Relaxed structures: NiFe

In NiFe, one Fe atom in 16 was replaced by As, Ag or Pb. All runs used one cell of 32 atoms, in which the atoms and the lattice relaxed.

As substituting for Fe in NiFe (P4/mmm), 1 in 16, spin-polarized, relaxed in r2SCAN:
{"group": "I4/mmm", "cell": {"a": 10.103, "c": 7.057}, "sites": [["As", "2a", 0, 0, 0], ["Fe", "2b", 0, 0, 0.5], ["Fe", "4c", 0, 0.5, 0], ["Fe", "8h", 0.2458, 0.2458, 0.5], ["Fe", "8i", 0, 0.2566, 0], ["Fe", "8j", 0, 0.2492, 0.5], ["Ni", "16k", 0.125, 0.375, 0.25], ["Ni", "16m", 0.1256, 0.1256, 0.2467]]}

As substituting for Fe in NiFe (P4/mmm), 1 in 16, spin-polarized, relaxed in PBEsol:
{"group": "I4/mmm", "cell": {"a": 9.894, "c": 7.083}, "sites": [["As", "2a", 0, 0, 0], ["Fe", "2b", 0, 0, 0.5], ["Fe", "4c", 0, 0.5, 0], ["Fe", "8h", 0.2482, 0.2482, 0.5], ["Fe", "8i", 0, 0.253, 0], ["Fe", "8j", 0, 0.2508, 0.5], ["Ni", "16k", 0.1249, 0.3751, 0.25], ["Ni", "16m", 0.1262, 0.1262, 0.2514]]}

Ag substituting for Fe in NiFe (P4/mmm), 1 in 16, spin-polarized, relaxed in r2SCAN:
{"group": "I4/mmm", "cell": {"a": 10.124, "c": 7.079}, "sites": [["Ag", "2a", 0, 0, 0], ["Fe", "2b", 0, 0, 0.5], ["Fe", "4c", 0, 0.5, 0], ["Fe", "8h", 0.249, 0.249, 0.5], ["Fe", "8i", 0, 0.2567, 0], ["Fe", "8j", 0, 0.2512, 0.5], ["Ni", "16k", 0.1245, 0.3755, 0.25], ["Ni", "16m", 0.1273, 0.1273, 0.254]]}

Ag substituting for Fe in NiFe (P4/mmm), 1 in 16, spin-polarized, relaxed in PBEsol:
{"group": "I4/mmm", "cell": {"a": 9.968, "c": 7.064}, "sites": [["Ag", "2a", 0, 0, 0], ["Fe", "2b", 0, 0, 0.5], ["Fe", "4c", 0, 0.5, 0], ["Fe", "8h", 0.2496, 0.2496, 0.5], ["Fe", "8i", 0, 0.2567, 0], ["Fe", "8j", 0, 0.2516, 0.5], ["Ni", "16k", 0.1243, 0.3757, 0.25], ["Ni", "16m", 0.1274, 0.1274, 0.2556]]}

Pb substituting for Fe in NiFe (P4/mmm), 1 in 16, spin-polarized, relaxed in r2SCAN:
{"group": "I4/mmm", "cell": {"a": 10.17, "c": 7.123}, "sites": [["Fe", "2b", 0, 0, 0.5], ["Fe", "4c", 0, 0.5, 0], ["Fe", "8h", 0.2499, 0.2499, 0], ["Fe", "8i", 0, 0.2619, 0], ["Fe", "8j", 0, 0.2538, 0.5], ["Ni", "16k", 0.1242, 0.3758, 0.25], ["Ni", "16m", 0.1293, 0.1293, 0.2589], ["Pb", "2a", 0, 0, 0]]}

Pb substituting for Fe in NiFe (P4/mmm), 1 in 16, spin-polarized, relaxed in PBEsol:
{"group": "I4/mmm", "cell": {"a": 9.997, "c": 7.121}, "sites": [["Fe", "2b", 0, 0, 0.5], ["Fe", "4c", 0, 0.5, 0], ["Fe", "8h", 0.2493, 0.2493, 0], ["Fe", "8i", 0, 0.2615, 0], ["Fe", "8j", 0, 0.2529, 0.5], ["Ni", "16k", 0.1242, 0.3758, 0.25], ["Ni", "16m", 0.1297, 0.1297, 0.2598], ["Pb", "2a", 0, 0, 0]]}
